Crystal record: TiVO4 (Pca21)

The starting structure is that of TiO2 (Pbca), with half of the Ti replaced by V in one ordered arrangement.

How was it computed?
We optimised the atoms and lattice with plane-wave HSE06 in our DFT code, keeping the symmetry. For comparison we relaxed it with the machine-learned potential MACE-MPA-0 and PBEsol (our DFT code).

Computing times, on virtual CPUs of a shared AMD EPYC server
Method | k-points | One run
HSE06 (our DFT code) | 5×4×3 | 2.2 min on 8 CPUs
HSE06 (VASP) | 3×3×2 | not given
PBEsol (our DFT code) | 5×4×3 | 1.9 min on 1 CPU
r2SCAN (our DFT code) | 5×4×3 | 1.7 min on 2 CPUs
mBJ (VASP) | 5×4×3 | not given
mBEEF (VASP) | 5×4×3 | not given
HISS (our DFT code) | 3×2×2 | 3.2 min on 2 CPUs
MACE-MPA-0 | n/a | under 1 s on 1 CPU
PBEsol+DMFT (w2dynamics) | 8×6×4 | not given
One run is the wall time to compute the 24-atom cell from scratch, at fixed geometry with those k-points, plus any analysis of its bands, orbitals and charges, which differs between methods. Semilocal runs correct the energies, forces and stresses of HSE06 (VASP) for a coarse k-mesh, and a single run's time leaves them out. DMFT's k-points and times are for primitive cells, which can have fewer atoms, and one run covers its bands and all the iterations of its loop.

HSE06 often misses the gap of magnetic compounds like this one. Bulk TiVO4 was computed with parallel spins. At its relaxed geometry under PBEsol, the lower of two antiparallel starts ends within 15 meV per magnetic atom, so the true order is left open. A review of the runs doubts the formation energy from HSE06 (our DFT code), r2SCAN (our DFT code) and HISS (our DFT code), as the cell's symmetry or starting geometry may have kept it from a lower structure.

Where are the atoms?
data_TiVO4
_symmetry_space_group_name_H-M 'Pca21'
_symmetry_Int_Tables_number 29
_cell_length_a 5.062
_cell_length_b 5.428
_cell_length_c 9.076
_cell_angle_alpha 90
_cell_angle_beta 90
_cell_angle_gamma 90
loop_
_atom_site_label
_atom_site_fract_x
_atom_site_fract_y
_atom_site_fract_z
O1 0.4475 0.6348 0.2283
O2 0.463 0.1379 0.2675
O3 0.8158 0.0981 0.4909
O4 0.33 0.4018 0.009
Ti1 0.143 0.1423 0.3747
V1 0.1398 0.646 0.1296

Ti has 6 O at 1.87 to 2.05 Å; V has 6 O at 1.80 to 2.02 Å.

What does the calculation predict?
Method | Formation energy (eV/atom) | Bulk modulus (GPa) | Shear modulus (GPa)
HSE06 | −2.876 | n/a | n/a
MACE-MPA-0 | n/a | 164 | 67
PBEsol | −2.742 | 209 | 86

What has been measured?
A sample of this composition has been made, with a cell that fits P42/mnm (quoted by Hiroi, 2015).

What is known of its stability?
At 0 K, PBEsol finds no imaginary vibration at the zone centre.